Relaxed structures: Ta3Si5C8

The amount of Nb in Ta3Si5C8 was varied, by putting it in place of one Ta atom (site 1 of 3) in cells of 48 and 32 atoms. In each cell the atoms and the lattice relaxed.

Ta3Si5C8 (P3m1), relaxed in HSEsol:
{"group": "P3m1", "cell": {"a": 3.158, "c": 21.476}, "sites": [["C", "1a", 0, 0, 0.0121], ["C", "1a", 0, 0, 0.2427], ["C", "1a", 0, 0, 0.4983], ["C", "1a", 0, 0, 0.7549], ["C", "1b", "1/3", "2/3", 0.1272], ["C", "1b", "1/3", "2/3", 0.6144], ["C", "1c", "2/3", "1/3", 0.3838], ["C", "1c", "2/3", "1/3", 0.8703], ["Si", "1a", 0, 0, 0.1009], ["Si", "1a", 0, 0, 0.5879], ["Si", "1a", 0, 0, 0.844], ["Si", "1b", "1/3", "2/3", 0.217], ["Si", "1c", "2/3", "1/3", 0.4713], ["Ta", "1a", 0, 0, 0.3428], ["Ta", "1b", "1/3", "2/3", 0.7141], ["Ta", "1c", "2/3", "1/3", 0.9703]]}

Nb substituting for Ta (site 1 of 3) in Ta3Si5C8 (P3m1), 11.1% Nb, relaxed in r2SCAN:
{"group": "P31m", "cell": {"a": 5.501, "c": 21.623}, "sites": [["C", "1a", 0, 0, 0.0124], ["C", "1a", 0, 0, 0.2427], ["C", "1a", 0, 0, 0.4978], ["C", "1a", 0, 0, 0.7552], ["C", "2b", "1/3", "2/3", 0.0123], ["C", "2b", "1/3", "2/3", 0.2425], ["C", "2b", "1/3", "2/3", 0.4986], ["C", "2b", "1/3", "2/3", 0.7551], ["C", "3c", 0, 0.3331, 0.6142], ["C", "3c", 0, 0.3335, 0.1272], ["C", "3c", 0, 0.6623, 0.3841], ["C", "3c", 0, 0.6667, 0.8702], ["Nb", "1a", 0, 0, 0.3448], ["Si", "1a", 0, 0, 0.1007], ["Si", "1a", 0, 0, 0.5877], ["Si", "1a", 0, 0, 0.8439], ["Si", "2b", "1/3", "2/3", 0.1007], ["Si", "2b", "1/3", "2/3", 0.5879], ["Si", "2b", "1/3", "2/3", 0.8438], ["Si", "3c", 0, 0.3318, 0.2169], ["Si", "3c", 0, 0.6655, 0.4713], ["Ta", "2b", "1/3", "2/3", 0.3419], ["Ta", "3c", 0, 0.3331, 0.7142], ["Ta", "3c", 0, 0.6668, 0.9702]]}

Nb substituting for Ta (site 1 of 3) in Ta3Si5C8 (P3m1), 11.1% Nb, relaxed in PBEsol:
{"group": "P31m", "cell": {"a": 5.483, "c": 21.582}, "sites": [["C", "1a", 0, 0, 0.0123], ["C", "1a", 0, 0, 0.2428], ["C", "1a", 0, 0, 0.4981], ["C", "1a", 0, 0, 0.7551], ["C", "2b", "1/3", "2/3", 0.0122], ["C", "2b", "1/3", "2/3", 0.2428], ["C", "2b", "1/3", "2/3", 0.4986], ["C", "2b", "1/3", "2/3", 0.755], ["C", "3c", 0, 0.3332, 0.6144], ["C", "3c", 0, 0.3335, 0.1273], ["C", "3c", 0, 0.6643, 0.384], ["C", "3c", 0, 0.6666, 0.8702], ["Nb", "1a", 0, 0, 0.3434], ["Si", "1a", 0, 0, 0.1008], ["Si", "1a", 0, 0, 0.5881], ["Si", "1a", 0, 0, 0.8441], ["Si", "2b", "1/3", "2/3", 0.1007], ["Si", "2b", "1/3", "2/3", 0.5882], ["Si", "2b", "1/3", "2/3", 0.844], ["Si", "3c", 0, 0.3326, 0.2169], ["Si", "3c", 0, 0.6661, 0.4716], ["Ta", "2b", "1/3", "2/3", 0.3422], ["Ta", "3c", 0, 0.3332, 0.7139], ["Ta", "3c", 0, 0.6668, 0.9697]]}

Nb substituting for Ta (site 1 of 3) in Ta3Si5C8 (P3m1), 11.1% Nb, relaxed in HSE06:
{"group": "P31m", "cell": {"a": 5.492, "c": 21.574}, "sites": [["C", "1a", 0, 0, 0.0123], ["C", "1a", 0, 0, 0.2431], ["C", "1a", 0, 0, 0.4972], ["C", "1a", 0, 0, 0.755], ["C", "2b", "1/3", "2/3", 0.0122], ["C", "2b", "1/3", "2/3", 0.2424], ["C", "2b", "1/3", "2/3", 0.4986], ["C", "2b", "1/3", "2/3", 0.7548], ["C", "3c", 0, 0.3331, 0.6141], ["C", "3c", 0, 0.3335, 0.1273], ["C", "3c", 0, 0.6609, 0.3839], ["C", "3c", 0, 0.6667, 0.8702], ["Nb", "1a", 0, 0, 0.3466], ["Si", "1a", 0, 0, 0.1008], ["Si", "1a", 0, 0, 0.5875], ["Si", "1a", 0, 0, 0.8441], ["Si", "2b", "1/3", "2/3", 0.1009], ["Si", "2b", "1/3", "2/3", 0.5878], ["Si", "2b", "1/3", "2/3", 0.844], ["Si", "3c", 0, 0.3304, 0.2168], ["Si", "3c", 0, 0.6645, 0.4714], ["Ta", "2b", "1/3", "2/3", 0.3412], ["Ta", "3c", 0, 0.333, 0.7141], ["Ta", "3c", 0, 0.6667, 0.9707]]}

Nb substituting for Ta (site 1 of 3) in Ta3Si5C8 (P3m1), 11.1% Nb, relaxed in HSEsol:
{"group": "P31m", "cell": {"a": 5.47, "c": 21.479}, "sites": [["C", "1a", 0, 0, 0.0121], ["C", "1a", 0, 0, 0.2433], ["C", "1a", 0, 0, 0.4972], ["C", "1a", 0, 0, 0.755], ["C", "2b", "1/3", "2/3", 0.0121], ["C", "2b", "1/3", "2/3", 0.2424], ["C", "2b", "1/3", "2/3", 0.4987], ["C", "2b", "1/3", "2/3", 0.7548], ["C", "3c", 0, 0.3331, 0.6142], ["C", "3c", 0, 0.3334, 0.1273], ["C", "3c", 0, 0.6603, 0.3838], ["C", "3c", 0, 0.6667, 0.8703], ["Nb", "1a", 0, 0, 0.347], ["Si", "1a", 0, 0, 0.1007], ["Si", "1a", 0, 0, 0.5876], ["Si", "1a", 0, 0, 0.8441], ["Si", "2b", "1/3", "2/3", 0.1008], ["Si", "2b", "1/3", "2/3", 0.588], ["Si", "2b", "1/3", "2/3", 0.8441], ["Si", "3c", 0, 0.3301, 0.2168], ["Si", "3c", 0, 0.6643, 0.4714], ["Ta", "2b", "1/3", "2/3", 0.341], ["Ta", "3c", 0, 0.333, 0.7141], ["Ta", "3c", 0, 0.6666, 0.9704]]}

Nb substituting for Ta (site 1 of 3) in Ta3Si5C8 (P3m1), 16.7% Nb, relaxed in r2SCAN:
32
Lattice="3.1751 0 0 -1.5875 2.7497 0 0 0 43.259" pbc="T T T"
C 0 0 0.262
Si 0 0 2.171
C 0 1.833 2.745
Si 0 1.833 4.684
C 0 0 5.238
Nb 0 0 7.416
C 1.588 0.917 8.319
Si 1.588 0.917 10.201
C 0 0 10.788
Si 0 0 12.72
C 0 1.833 13.294
Ta 0 1.833 15.452
C 0 0 16.339
Si 0 0 18.256
C 1.588 0.917 18.826
Ta 1.588 0.917 20.989
C 0 0 21.901
Si 0 0 23.81
C 0 1.833 24.385
Si 0 1.833 26.323
C 0 0 26.88
Ta 0 0 29.043
C 1.588 0.917 29.934
Si 1.588 0.917 31.82
C 0 0 32.405
Si 0 0 34.341
C 0 1.833 34.911
Ta 0 1.833 37.072
C 0 0 37.96
Si 0 0 39.876
C 1.588 0.917 40.447
Ta 1.588 0.917 42.609

Nb substituting for Ta (site 1 of 3) in Ta3Si5C8 (P3m1), 16.7% Nb, relaxed in PBEsol:
32
Lattice="3.1647 0 0 -1.5823 2.7407 0 0 0 43.1856" pbc="T T T"
C 0 0 0.261
Si 0 0 2.173
C 0 1.827 2.743
Si 0 1.827 4.68
C 0 0 5.236
Nb 0 0 7.397
C 1.582 0.914 8.3
Si 1.582 0.914 10.187
C 0 0 10.769
Si 0 0 12.703
C 0 1.827 13.272
Ta 0 1.827 15.416
C 0 0 16.306
Si 0 0 18.228
C 1.582 0.914 18.792
Ta 1.582 0.914 20.941
C 0 0 21.86
Si 0 0 23.77
C 0 1.827 24.343
Si 0 1.827 26.278
C 0 0 26.839
Ta 0 0 28.989
C 1.582 0.914 29.883
Si 1.582 0.914 31.774
C 0 0 32.353
Si 0 0 34.29
C 0 1.827 34.855
Ta 0 1.827 37.003
C 0 0 37.894
Si 0 0 39.815
C 1.582 0.914 40.379
Ta 1.582 0.914 42.528

Nb substituting for Ta (site 1 of 3) in Ta3Si5C8 (P3m1), 16.7% Nb, relaxed in HSE06:
32
Lattice="3.1713 0 0 -1.5857 2.7465 0 0 0 43.1391" pbc="T T T"
C 0 0 0.264
Si 0 0 2.18
C 0 1.831 2.745
Si 0 1.831 4.681
C 0 0 5.232
Nb 0 0 7.4
C 1.586 0.915 8.28
Si 1.586 0.915 10.164
C 0 0 10.746
Si 0 0 12.676
C 0 1.831 13.248
Ta 0 1.831 15.402
C 0 0 16.282
Si 0 0 18.202
C 1.586 0.915 18.769
Ta 1.586 0.915 20.93
C 0 0 21.831
Si 0 0 23.746
C 0 1.831 24.313
Si 0 1.831 26.247
C 0 0 26.802
Ta 0 0 28.964
C 1.586 0.915 29.85
Si 1.586 0.915 31.736
C 0 0 32.319
Si 0 0 34.249
C 0 1.831 34.82
Ta 0 1.831 36.975
C 0 0 37.855
Si 0 0 39.774
C 1.586 0.915 40.342
Ta 1.586 0.915 42.502

Nb substituting for Ta (site 1 of 3) in Ta3Si5C8 (P3m1), 16.7% Nb, relaxed in HSEsol:
32
Lattice="3.1578 0 0 -1.5789 2.7347 0 0 0 42.9437" pbc="T T T"
C 0 0 0.261
Si 0 0 2.17
C 0 1.823 2.732
Si 0 1.823 4.661
C 0 0 5.21
Nb 0 0 7.366
C 1.579 0.912 8.241
Si 1.579 0.912 10.119
C 0 0 10.698
Si 0 0 12.621
C 0 1.823 13.19
Ta 0 1.823 15.332
C 0 0 16.207
Si 0 0 18.121
C 1.579 0.912 18.684
Ta 1.579 0.912 20.832
C 0 0 21.731
Si 0 0 23.639
C 0 1.823 24.203
Si 0 1.823 26.131
C 0 0 26.682
Ta 0 0 28.832
C 1.579 0.912 29.713
Si 1.579 0.912 31.592
C 0 0 32.173
Si 0 0 34.096
C 0 1.823 34.664
Ta 0 1.823 36.807
C 0 0 37.681
Si 0 0 39.595
C 1.579 0.912 40.159
Ta 1.579 0.912 42.306
